Relaxed structures: W3MoS8

A uniaxial stress strained W3MoS8 along [100]. Positive strain is tensile. Indices refer to the conventional cell of the ordered crystal (Imm2). On the hexagonal axes of the simpler crystal in which Mo and W aren't told apart, [100] is of the type <11-20>. The atoms and the rest of the lattice relaxed, so that the only stress is the imposed one.

W3MoS8 (Imm2), -3% uniaxial strain along [100], other dimensions held, relaxed in PBE+D3(BJ) (VASP):
{"group": "Imm2", "cell": {"a": 3.058, "b": 24.226, "c": 5.461}, "sites": [["Mo", "2b", 0, 0.5, 0.3316], ["S", "4d", 0, 0.0654, 0.6643], ["S", "4d", 0, 0.1843, 0.336], ["S", "4d", 0, 0.3157, 0.3359], ["S", "4d", 0, 0.4346, 0.6638], ["W", "2a", 0, 0, 0.3336], ["W", "4d", 0, 0.25, 0.6674]]}
